Relaxed structures from a DFT study of Y on Ga's site in ZnInGaO4 (R3m)

They can include metastable forms and reference structures, such as a clean host or a free molecule. Learned potentials proposed many of the starting structures, and made any amorphous part.

A periodic cell (Ga8In9O36YZn9), relaxed in r2SCAN:
63
Lattice="-4.966 -8.6013 0 4.966 -8.6013 0 -1.6553 -4.7785 8.5883" pbc="T T T"
Zn -4.957 -8.61 0.007
Zn 1.65 -8.605 0.001
Zn 3.307 -5.737 0.003
O 1.651 -12.425 0.264
O -0.014 -15.298 0.55
O -1.677 -12.434 0.548
O -0.006 -9.54 0.549
O -1.64 -6.704 0.543
O 0.016 -3.835 0.542
O -3.3 -9.568 0.563
O 3.305 -9.544 0.551
O 1.653 -6.694 0.559
O 0.015 -17.212 2.499
Ga -0.026 -15.343 2.537
O 1.658 -14.553 2.494
O -1.651 -14.338 2.509
Ga -1.709 -12.428 2.526
Y 1.658 -12.427 2.476
O -3.309 -11.459 2.525
O -0.182 -11.365 2.483
O 3.499 -11.363 2.491
Ga -3.31 -9.559 2.531
Ga -0.026 -9.511 2.526
Ga 3.341 -9.509 2.538
O -1.665 -8.61 2.525
O 1.658 -8.605 2.512
Ga -1.622 -6.739 2.525
Ga 1.656 -6.692 2.521
O 0.002 -5.737 2.493
Ga 0.057 -3.83 2.525
O -1.654 -18.152 4.493
O -3.317 -15.288 4.46
O -0.007 -15.297 4.492
O -4.97 -12.444 4.48
O -1.647 -12.431 4.484
O -3.319 -9.554 4.477
O 0.008 -9.563 4.484
O -1.642 -6.68 4.48
O 1.652 -12.423 4.66
In -1.659 -14.333 5.537
In -3.308 -11.474 5.524
In -1.651 -8.602 5.526
In 1.649 -8.6 5.535
In 0.001 -5.737 5.55
In -0.004 -17.201 5.588
In 1.655 -14.347 5.598
In -0.015 -11.461 5.621
In 3.32 -11.464 5.6
O -1.688 -16.229 6.583
O -3.314 -13.378 6.598
O -0.028 -13.395 6.637
O -4.952 -10.535 6.588
O -1.675 -10.503 6.611
O 1.653 -10.481 6.638
O -3.285 -7.647 6.588
O -0.003 -7.645 6.598
O -1.632 -4.793 6.641
Zn -1.712 -16.221 8.535
Zn -4.965 -10.57 8.54
Zn -3.265 -7.621 8.541
Zn -3.315 -13.386 8.554
Zn -1.655 -10.518 8.574
Zn -0.001 -7.646 8.554

A periodic cell (Ga8In9O36YZn9, charge +2), relaxed in r2SCAN:
63
Lattice="-4.966 -8.6013 0 4.966 -8.6013 0 -1.6553 -4.7785 8.5883" pbc="T T T"
Zn -4.912 -8.65 0.015
Zn 1.669 -8.596 0.024
Zn -3.288 -6.101 0.011
Zn 3.265 -5.734 0.008
O -0.091 -15.351 0.502
O -1.763 -12.445 0.514
O -0.017 -9.465 0.523
O -1.543 -6.738 0.536
O -3.24 -9.569 0.57
O 3.348 -9.531 0.562
O 1.63 -6.685 0.556
O 0.097 -3.818 0.578
O 2.446 -11.989 1.144
O 1.621 -14.646 2.25
O -0.259 -11.357 2.256
O 3.201 -11.55 2.39
O -0.012 -17.279 2.505
Ga -0.074 -15.425 2.499
O -1.638 -14.324 2.473
Ga -1.79 -12.414 2.496
Ga -3.296 -9.565 2.524
Ga -0.028 -9.518 2.504
Ga 3.28 -9.534 2.512
O 1.647 -8.603 2.483
Ga -1.619 -6.742 2.507
Ga 1.66 -6.689 2.504
Ga 0.027 -3.865 2.517
O -3.367 -11.455 2.597
O -1.657 -8.609 2.615
O 0.006 -5.743 2.554
Y 1.287 -12.646 2.825
O -1.65 -18.244 4.445
O -3.272 -15.305 4.446
O 0.032 -15.254 4.448
O -5.067 -12.356 4.449
O -1.561 -12.419 4.447
O 0.049 -9.64 4.449
O -1.716 -6.613 4.447
O -3.346 -9.553 4.474
O 1.677 -12.404 4.821
In -1.634 -8.599 5.397
In -0.018 -17.205 5.523
In -1.643 -14.329 5.517
In -3.308 -11.461 5.479
In 1.658 -8.608 5.504
In -0.004 -5.723 5.457
In 1.665 -14.354 5.721
In 3.333 -11.45 5.758
In -0.026 -11.439 5.757
O -3.328 -13.357 6.522
O -0.023 -7.633 6.518
O -1.642 -16.258 6.63
O -1.704 -10.457 6.589
O -3.298 -7.695 6.559
O -0.046 -13.417 6.666
O -4.934 -10.472 6.705
O 1.656 -10.424 6.661
O -1.576 -4.83 6.669
Zn -2.957 -7.487 8.381
Zn -1.992 -16.048 8.525
Zn -3.303 -13.365 8.47
Zn -1.636 -10.48 8.54
Zn -0.003 -7.613 8.459

A periodic cell (Ga24In25O100YZn25), relaxed in r2SCAN:
175
Lattice="-8.2766 -4.7785 8.5883 0 9.557 8.5883 -8.2766 4.7785 -8.5883" pbc="T T T"
Ga -9.927 3.825 -6.062
Ga -6.625 3.825 -6.063
O -8.275 4.778 -6.086
Ga -8.276 6.685 -6.063
O -9.927 3.826 -4.116
O -6.626 3.826 -4.117
O -8.277 6.684 -4.116
In -9.936 1.909 -3.056
In -6.617 1.909 -3.055
In -11.591 4.776 -3.056
In -4.961 4.776 -3.055
In -9.932 7.651 -3.056
In -6.621 7.651 -3.056
In -13.241 1.912 -3.035
In -3.311 1.912 -3.035
In -8.276 4.779 -3.015
In -8.276 10.512 -3.035
O -8.277 2.838 -2.015
O -11.586 2.868 -1.988
O -4.966 2.868 -1.987
O -9.958 5.75 -2.014
O -6.596 5.749 -2.014
O -8.276 8.601 -1.988
Zn -8.276 2.806 -0.058
Zn -9.984 5.765 -0.057
Zn -6.567 5.766 -0.058
Zn -11.592 2.863 -0.023
Zn -4.959 2.864 -0.021
Zn -8.275 8.608 -0.024
O -8.275 4.778 0.278
O -9.952 1.897 0.543
O -6.601 1.897 0.544
O -11.61 4.767 0.543
O -4.942 4.768 0.544
O -9.933 7.672 0.544
O -6.619 7.672 0.543
O -13.246 1.909 0.555
O -3.305 1.908 0.555
O -8.276 10.517 0.555
Ga -11.599 -0.968 2.526
Ga -8.276 -0.962 2.53
Ga -4.952 -0.968 2.526
O -13.244 -0.001 2.507
O -9.946 -0.041 2.512
O -6.605 -0.042 2.513
O -3.307 -0.002 2.507
Ga -9.962 1.844 2.53
Ga -6.589 1.843 2.53
Ga -13.243 1.91 2.523
Ga -3.308 1.91 2.523
O -8.276 2.655 2.494
O -14.899 2.865 2.507
O -11.583 2.868 2.504
O -4.968 2.868 2.501
O -1.652 2.865 2.507
Ga -14.913 4.773 2.525
Ga -11.66 4.785 2.529
Y -8.274 4.777 2.477
Ga -4.89 4.785 2.53
Ga -1.637 4.773 2.526
O -13.284 5.742 2.513
O -3.266 5.741 2.513
O -10.114 5.84 2.488
O -6.436 5.84 2.493
Ga -13.247 7.649 2.53
Ga -3.305 7.648 2.53
Ga -9.973 7.706 2.529
Ga -6.578 7.706 2.53
O -11.614 8.634 2.513
O -8.275 8.597 2.505
O -4.937 8.634 2.512
Ga -11.589 10.529 2.525
Ga -8.276 10.514 2.523
Ga -4.962 10.53 2.526
O -9.93 11.471 2.507
O -6.621 11.47 2.507
O -11.589 -0.961 4.476
O -8.276 -0.953 4.479
O -4.963 -0.961 4.475
O -13.235 1.916 4.466
O -9.939 1.909 4.491
O -6.613 1.907 4.491
O -3.318 1.916 4.466
O -14.903 4.78 4.475
O -11.593 4.775 4.491
O -4.959 4.774 4.491
O -1.649 4.78 4.476
O -13.241 7.645 4.479
O -3.313 7.645 4.479
O -9.932 7.653 4.491
O -6.622 7.653 4.492
O -11.591 10.517 4.475
O -8.277 10.504 4.466
O -4.962 10.518 4.476
O -8.276 4.779 4.655
In -8.277 -2.867 5.551
In -9.936 -0.003 5.552
In -6.616 -0.004 5.551
In -8.276 2.848 5.618
In -11.591 2.866 5.555
In -4.962 2.865 5.557
In -13.247 5.732 5.551
In -9.948 5.744 5.619
In -6.604 5.743 5.618
In -3.305 5.732 5.551
In -14.898 8.601 5.551
In -11.587 8.606 5.551
In -8.278 8.606 5.555
In -4.965 8.607 5.552
In -1.656 8.602 5.551
O -9.93 -1.914 6.609
O -6.622 -1.915 6.609
O -8.276 0.938 6.623
O -4.963 0.949 6.609
O -11.589 0.95 6.609
O -13.249 3.825 6.609
O -9.96 3.806 6.649
O -6.593 3.807 6.649
O -3.303 3.824 6.609
O -14.9 6.692 6.609
O -11.603 6.699 6.624
O -8.276 6.723 6.649
O -4.95 6.699 6.624
O -1.653 6.693 6.609
O -13.246 9.557 6.609
O -9.937 9.562 6.609
O -6.617 9.562 6.609
O -3.308 9.557 6.61
Zn -9.929 -1.915 8.576
Zn -6.622 -1.915 8.576
Zn -11.573 0.956 8.573
Zn -8.276 0.952 8.588
Zn -4.979 0.955 8.573
Zn -13.235 3.835 8.573
Zn -9.937 3.818 8.606
Zn -6.614 3.819 8.606
Zn -3.316 3.835 8.573
Zn -14.899 6.693 8.575
Zn -11.59 6.692 8.588
Zn -8.275 6.697 8.607
Zn -4.962 6.691 8.588
Zn -1.653 6.693 8.576
Zn -9.938 9.545 8.573
Zn -6.614 9.545 8.573
Zn -13.246 9.557 8.575
Zn -3.306 9.557 8.576
O -8.276 -2.869 9.143
O -9.924 -0.007 9.143
O -6.627 -0.008 9.143
O -13.246 5.744 9.144
O -3.307 5.744 9.143
O -14.9 8.603 9.143
O -11.597 8.6 9.143
O -4.955 8.599 9.143
O -1.653 8.602 9.143
O -11.595 2.862 9.153
O -8.276 2.863 9.151
O -4.956 2.862 9.153
O -9.934 5.736 9.15
O -6.617 5.736 9.151
O -8.276 8.611 9.153
O -8.275 0.959 11.097
Ga -8.276 2.867 11.118
O -9.928 3.824 11.098
O -6.623 3.824 11.098
Ga -9.931 5.733 11.118
Ga -6.62 5.734 11.118
O -11.583 6.688 11.096
O -8.275 6.686 11.098
O -4.967 6.687 11.097
O -8.277 2.867 13.066
O -9.932 5.734 13.066
O -6.621 5.735 13.066
O -8.277 4.779 15.197
Zn -8.276 4.779 17.165

A periodic cell (Ga8In9O36YZn9), relaxed in HSE06:
63
Lattice="-4.966 -8.6013 0 4.966 -8.6013 0 -1.6553 -4.7785 8.5883" pbc="T T T"
Zn -4.959 -8.608 0.002
O 1.652 -12.425 0.295
O -0.016 -15.295 0.549
O 3.304 -9.545 0.549
O -1.641 -6.702 0.546
O 0.015 -3.834 0.546
O -1.674 -12.431 0.552
O -3.301 -9.566 0.571
O -0.006 -9.541 0.552
O 1.652 -6.691 0.565
O 0.012 -17.211 2.504
Ga -0.021 -15.341 2.536
O 1.656 -14.536 2.497
O -1.649 -14.336 2.513
Ga -1.704 -12.422 2.528
Y 1.657 -12.427 2.482
O -3.309 -11.463 2.532
O -0.167 -11.374 2.492
O 3.484 -11.371 2.496
Ga -3.309 -9.56 2.534
Ga -0.028 -9.519 2.528
Ga 3.341 -9.516 2.537
O -1.662 -8.608 2.532
O 1.657 -8.609 2.515
Ga -1.631 -6.737 2.529
Ga 1.654 -6.691 2.524
O -0.003 -5.734 2.499
Ga 0.052 -3.824 2.529
O -1.655 -18.155 4.493
O -3.317 -15.29 4.462
O -0.005 -15.296 4.493
O -4.97 -12.444 4.484
O -1.647 -12.433 4.488
O -3.316 -9.556 4.479
O 0.01 -9.564 4.488
O -1.642 -6.681 4.484
O 1.654 -12.425 4.647
In -1.66 -14.334 5.533
In -3.308 -11.477 5.522
In -1.648 -8.602 5.523
In 1.651 -8.601 5.532
In 0.002 -5.737 5.547
In -0.004 -17.202 5.577
In 1.657 -14.347 5.598
In -0.013 -11.463 5.619
In 3.319 -11.467 5.599
O -1.684 -16.232 6.572
O -3.314 -13.381 6.592
O -0.028 -13.395 6.625
O -4.953 -10.533 6.578
O -1.672 -10.505 6.601
O 1.654 -10.483 6.625
O -3.288 -7.648 6.578
O -0.001 -7.644 6.592
O -1.631 -4.794 6.63
Zn -1.709 -16.22 8.529
Zn -4.965 -10.567 8.537
Zn -3.265 -7.623 8.537
Zn -3.315 -13.383 8.556
Zn -0.007 -13.381 8.585
Zn -1.656 -10.515 8.573
Zn 1.649 -10.511 8.586
Zn -0.002 -7.645 8.556

A periodic cell (Ga8In9O36YZn9, charge +1, net moment 1 μB), relaxed in HSE06:
63
Lattice="-4.966 -8.6013 0 4.966 -8.6013 0 -1.6553 -4.7785 8.5883" pbc="T T T"
Zn -4.956 -8.609 0
Zn -0.069 -11.432 0.084
O 1.647 -12.422 0.294
O -1.713 -12.459 0.517
O -0.001 -9.494 0.514
O -0.008 -15.299 0.555
O -3.292 -9.57 0.559
O 3.311 -9.55 0.556
O -1.648 -6.687 0.555
O 1.649 -6.69 0.563
O -0.002 -3.834 0.555
O -0.194 -11.356 2.267
O 0.018 -17.215 2.505
Ga -0.022 -15.351 2.546
O 1.647 -14.532 2.527
O -1.649 -14.341 2.508
Ga -1.734 -12.444 2.522
Y 1.658 -12.428 2.499
O -3.313 -11.468 2.522
O 3.474 -11.365 2.528
Ga -3.304 -9.563 2.523
Ga -0.023 -9.481 2.523
Ga 3.349 -9.511 2.546
O -1.657 -8.602 2.521
O 1.661 -8.606 2.506
Ga -1.632 -6.731 2.532
Ga 1.658 -6.693 2.532
O 0.009 -5.741 2.522
Ga 0.045 -3.824 2.532
O -1.597 -12.414 4.45
O -1.654 -18.115 4.522
O -3.281 -15.311 4.491
O -0.036 -15.317 4.521
O -4.962 -12.444 4.485
O -3.305 -9.562 4.467
O 0.02 -9.616 4.451
O -1.638 -6.688 4.484
O 1.644 -12.419 4.645
In -1.652 -14.314 5.547
In -3.298 -11.473 5.504
In -1.647 -8.612 5.505
In 1.636 -8.617 5.549
In 0.005 -5.739 5.542
In 0.019 -17.214 5.594
In 1.664 -14.352 5.595
In 3.328 -11.47 5.596
In -0.003 -11.469 5.659
O -3.3 -13.369 6.573
O -0.019 -13.403 6.625
O -4.945 -10.533 6.575
O -1.668 -10.506 6.597
O 1.665 -10.487 6.625
O -3.284 -7.654 6.575
O -0.005 -7.662 6.574
O -1.628 -4.795 6.625
O -1.694 -16.227 6.705
Zn -3.337 -13.354 8.537
Zn -4.973 -10.575 8.529
Zn -3.262 -7.612 8.529
Zn -0.036 -7.641 8.539
Zn 0.027 -13.368 8.583
Zn -1.661 -10.511 8.572
Zn 1.656 -10.544 8.584

A periodic cell (Ga8In9O36YZn9, charge +2), relaxed in HSE06:
63
Lattice="-4.966 -8.6013 0 4.966 -8.6013 0 -1.6553 -4.7785 8.5883" pbc="T T T"
Zn -4.917 -8.628 0.009
Zn 1.662 -8.597 0.016
O -0.069 -15.33 0.517
O -1.736 -12.442 0.52
O -0.019 -9.485 0.526
O -1.568 -6.739 0.54
O -3.258 -9.569 0.571
O 3.354 -9.516 0.569
O 1.64 -6.688 0.562
O 0.099 -3.826 0.579
O 2.492 -11.959 1.172
O 1.624 -14.626 2.295
O -0.257 -11.357 2.299
O 3.217 -11.537 2.368
O -0.011 -17.261 2.513
Ga -0.062 -15.409 2.515
O -1.64 -14.327 2.486
Ga -1.781 -12.415 2.508
Ga -3.305 -9.567 2.526
Ga -0.041 -9.52 2.513
Ga 3.283 -9.511 2.513
O 1.638 -8.607 2.485
Ga -1.63 -6.748 2.521
Ga 1.657 -6.693 2.508
O -0.002 -5.754 2.534
Ga 0.039 -3.879 2.517
O -3.361 -11.461 2.577
O -1.666 -8.611 2.587
Y 1.321 -12.617 2.812
O -1.654 -18.237 4.442
O -5.058 -12.371 4.445
O -3.285 -15.304 4.451
O 0.023 -15.264 4.467
O -1.584 -12.42 4.463
O -3.34 -9.557 4.478
O 0.032 -9.625 4.462
O -1.705 -6.635 4.464
O 1.669 -12.41 4.816
In -1.64 -8.606 5.424
In -0.013 -17.209 5.513
In -1.649 -14.328 5.508
In -3.31 -11.463 5.48
In 1.65 -8.612 5.497
In -0.008 -5.728 5.472
In 1.662 -14.355 5.707
In 3.328 -11.453 5.726
In -0.031 -11.443 5.746
O -3.331 -13.361 6.521
O -0.019 -7.637 6.524
O -1.648 -16.263 6.602
O -1.704 -10.471 6.59
O 1.655 -10.435 6.644
O -3.301 -7.687 6.559
O -0.047 -13.416 6.654
O -4.943 -10.481 6.672
O -1.585 -4.82 6.654
Zn -2.939 -7.472 8.383
Zn -2.002 -16.041 8.49
Zn -3.305 -13.374 8.479
Zn -1.642 -10.497 8.549
Zn 0.004 -7.624 8.476
Zn -4.942 -10.896 8.564
Zn 1.619 -10.513 8.587

A periodic cell (Ga8In9O36YZn9, charge +2), relaxed in DD-RSH-CAM:
63
Lattice="-4.966 -8.6013 0 4.966 -8.6013 0 -1.6553 -4.7785 8.5883" pbc="T T T"
Zn -4.924 -8.618 0.011
Zn 1.653 -8.598 0.021
Zn 3.276 -5.735 0.004
O -0.062 -15.327 0.529
O -1.727 -12.439 0.53
O -0.029 -9.49 0.537
O -1.58 -6.744 0.548
O -3.267 -9.571 0.575
O 3.355 -9.509 0.573
O 1.64 -6.688 0.57
O 0.102 -3.827 0.582
O 2.526 -11.94 1.19
O 1.622 -14.608 2.31
O -0.247 -11.365 2.314
O 3.25 -11.517 2.362
O -0.009 -17.25 2.509
Ga -0.059 -15.398 2.52
O -1.645 -14.33 2.484
Ga -1.771 -12.418 2.513
Ga -3.309 -9.569 2.526
Ga -0.047 -9.522 2.516
Ga 3.287 -9.494 2.509
O 1.634 -8.609 2.478
Ga -1.637 -6.751 2.525
Ga 1.652 -6.695 2.51
O -0.007 -5.756 2.521
Ga 0.053 -3.884 2.515
O -3.352 -11.464 2.568
O -1.671 -8.613 2.579
Y 1.357 -12.594 2.818
O -1.656 -18.231 4.437
O -3.292 -15.306 4.448
O -5.052 -12.38 4.44
O 0.017 -15.271 4.47
O -1.594 -12.423 4.466
O -3.342 -9.561 4.476
O 0.025 -9.62 4.462
O -1.703 -6.643 4.464
O 1.662 -12.414 4.823
In -1.643 -8.61 5.427
In -0.014 -17.21 5.506
In -1.652 -14.329 5.5
In -3.311 -11.467 5.477
In 1.645 -8.614 5.493
In -0.012 -5.733 5.474
In 1.657 -14.354 5.701
In 3.323 -11.457 5.712
In -0.034 -11.448 5.742
O -3.334 -13.365 6.515
O -0.02 -7.641 6.521
O -1.654 -16.263 6.587
O -0.053 -13.419 6.649
O -1.704 -10.478 6.585
O 1.653 -10.438 6.637
O -3.302 -7.683 6.556
O -1.589 -4.821 6.646
O -4.95 -10.491 6.654
Zn -2.929 -7.463 8.387
Zn -2.004 -16.039 8.486
Zn -3.308 -13.376 8.485
Zn 0.009 -7.633 8.486
Zn -4.944 -10.901 8.559
Zn -1.645 -10.505 8.559

A periodic cell (Ga8In9O36YZn9), relaxed in DD-RSH-CAM:
63
Lattice="-4.966 -8.6013 0 4.966 -8.6013 0 -1.6553 -4.7785 8.5883" pbc="T T T"
Zn -4.959 -8.608 0.005
Zn 1.648 -8.602 0.002
Zn 3.305 -5.731 0.003
O 1.653 -12.425 0.317
O -0.015 -15.295 0.557
O -1.673 -12.43 0.56
O -3.301 -9.565 0.58
O -0.006 -9.542 0.56
O 3.305 -9.546 0.557
O -1.641 -6.702 0.555
O 1.653 -6.691 0.576
O 0.016 -3.833 0.554
O 0.011 -17.211 2.503
Ga -0.019 -15.341 2.537
O 1.656 -14.537 2.495
O -1.649 -14.336 2.512
Ga -1.704 -12.42 2.53
Y 1.657 -12.426 2.497
O -3.31 -11.463 2.531
O -0.168 -11.373 2.491
O 3.484 -11.371 2.495
Ga -3.309 -9.56 2.535
Ga -0.03 -9.519 2.53
Ga 3.343 -9.518 2.537
O -1.661 -8.608 2.53
O 1.657 -8.61 2.514
Ga -1.632 -6.738 2.531
Ga 1.654 -6.691 2.528
O -0.003 -5.734 2.5
Ga 0.051 -3.822 2.531
O -1.656 -18.156 4.49
O -3.316 -15.29 4.461
O -0.005 -15.295 4.49
O -4.969 -12.443 4.483
O -1.649 -12.433 4.487
O -3.314 -9.557 4.476
O 0.009 -9.562 4.487
O -1.642 -6.682 4.483
O 1.654 -12.425 4.658
In -1.659 -14.334 5.527
In -3.308 -11.477 5.518
In -1.648 -8.602 5.518
In 1.651 -8.601 5.527
In 0.001 -5.737 5.539
In -0.004 -17.202 5.566
In 1.657 -14.348 5.597
In -0.014 -11.462 5.616
In 3.32 -11.466 5.598
O -1.682 -16.233 6.56
O -3.314 -13.382 6.582
O -0.029 -13.395 6.617
O -4.954 -10.531 6.566
O -1.671 -10.505 6.592
O 1.653 -10.483 6.618
O -3.29 -7.649 6.567
O -0.001 -7.643 6.582
O -1.63 -4.794 6.621
Zn -1.706 -16.221 8.528
Zn -4.964 -10.565 8.537
Zn -3.267 -7.624 8.537
Zn -3.314 -13.383 8.559
Zn -1.656 -10.515 8.579
Zn -0.001 -7.645 8.558

A periodic cell (Ga8In9O36YZn9, charge +1, net moment 1 μB), relaxed in DD-RSH-CAM:
63
Lattice="-4.966 -8.6013 0 4.966 -8.6013 0 -1.6553 -4.7785 8.5883" pbc="T T T"
Zn -4.963 -8.605 0.004
Zn 1.654 -8.597 -0.001
Zn 3.303 -5.739 0
Zn -0.114 -11.407 0.152
O 1.595 -12.391 0.284
O -0.012 -15.291 0.558
O -1.722 -12.448 0.558
O -3.301 -9.566 0.564
O -0.016 -9.494 0.556
O 3.302 -9.549 0.558
O -1.653 -6.672 0.562
O 1.657 -6.694 0.579
O -0.018 -3.838 0.563
O -0.177 -11.369 2.394
O 0.013 -17.212 2.52
Ga -0.015 -15.341 2.529
O 1.655 -14.533 2.52
O -1.648 -14.336 2.536
Ga -1.724 -12.421 2.525
Y 1.657 -12.426 2.506
O -3.32 -11.464 2.519
O 3.48 -11.37 2.522
Ga -3.301 -9.564 2.507
Ga -0.04 -9.503 2.524
Ga 3.345 -9.521 2.529
O -1.665 -8.598 2.518
O 1.657 -8.611 2.535
Ga -1.629 -6.734 2.536
Ga 1.673 -6.702 2.528
O 0.028 -5.752 2.543
Ga 0.05 -3.826 2.536
O -1.657 -18.131 4.508
O -3.236 -15.338 4.531
O -0.023 -15.306 4.507
O -4.955 -12.453 4.493
O -1.627 -12.398 4.462
O -3.284 -9.574 4.451
O -0.011 -9.599 4.462
O -1.626 -6.689 4.493
O 1.651 -12.423 4.656
In 0.055 -17.236 5.466
In -1.623 -14.255 5.477
In -3.297 -11.475 5.514
In 1.597 -8.673 5.474
In -1.644 -8.612 5.514
In 1.673 -14.351 5.596
In -0.009 -11.465 5.638
In 3.332 -11.478 5.597
In 0.015 -5.744 5.551
O -4.947 -10.514 6.548
O -3.3 -7.663 6.549
O -3.283 -13.387 6.567
O -0.019 -13.399 6.61
O -1.667 -10.507 6.594
O 1.662 -10.487 6.61
O 0.02 -7.668 6.567
O -1.621 -4.799 6.62
O -1.653 -16.241 6.651
Zn -4.975 -10.549 8.518
Zn -3.285 -7.621 8.518
Zn -3.325 -13.351 8.55
Zn -1.654 -10.516 8.582
Zn -0.034 -7.652 8.552
